Computed properties of Cd3HgZn2Te6 (P3m1)

This crystal was modelled from Cd3HgZn2Se6 (P3m1; itself made from CdSe by substitution) by replacing Se by Te.

The geometry is from PBE (ABINIT, 22 Ha cutoff) under symmetry constraints. Single-point runs followed with LDA (VASP). Values from the machine-learned potential PET-MAD-S 1.6 follow a separate relaxation.

Computing times, on virtual CPUs of a shared server
Method | k-points | One run
PBE (ABINIT) | 7×7×1 | 4.8 min on 8 CPUs
LDA (VASP) | 7×7×1 | not given
PET-MAD-S 1.6 | n/a | under 1 s on 1 CPU
One run is the wall time to compute the 12-atom cell from scratch, at fixed geometry with those k-points, plus any analysis of its bands, orbitals and charges, which differs between methods.

Spin-orbit coupling is left out of the properties listed below, though the crystal holds Hg and Te.

Property | Method and value
Band gap (eV) | LDA gives 0.05
Formation energy (eV/atom) | PBE gives −0.388, PET-MAD-S 1.6 gives −0.502
Volume per atom (Å³) | PBE gives 34.15, PET-MAD-S 1.6 gives 32.98
Bulk modulus (GPa) | PET-MAD-S 1.6 gives 40

At 0 K, PET-MAD-S 1.6 finds no imaginary vibration in a supercell of 48 atoms.

The crystal is trigonal (P3m1). Its primitive cell in extended XYZ format, in Å:
12
Lattice="-2.2858 3.9592 0 -2.2858 -3.9592 0 0 0 22.6418" pbc="T T T"
Zn -2.286 -1.32 7.485
Zn -2.286 -1.32 0.076
Te 0 0 16.124
Te -2.286 -1.32 20.028
Te 0 0 8.278
Te -2.286 -1.32 12.221
Te 0 0 0.879
Te -2.286 -1.32 4.792
Cd 0 0 18.981
Cd -2.286 -1.32 15.08
Cd 0 0 3.742
Hg 0 0 11.145

Zn has 4 Te at 2.69 to 2.76 Å; Cd has 4 Te at 2.84 to 2.86 Å; Hg has 4 Te at 2.85 to 2.87 Å.